Relaxed structures: Co3Pd

In Co3Pd, every Pd atom was replaced by Cu or Ag. Each began in the structure of Co3Pd, and the atoms and the lattice relaxed within its symmetry.

Co3Ag (Pmmm), held on the lattice of Co3Pd, spin-polarized, relaxed in PBEsol (VASP):
{"group": "Pmmm", "cell": {"a": 2.571, "b": 3.48, "c": 5.178}, "sites": [["Ag", "1f", 0.5, 0.5, 0], ["Co", "1h", 0.5, 0.5, 0.5], ["Co", "2q", 0, 0, 0.2824]]}
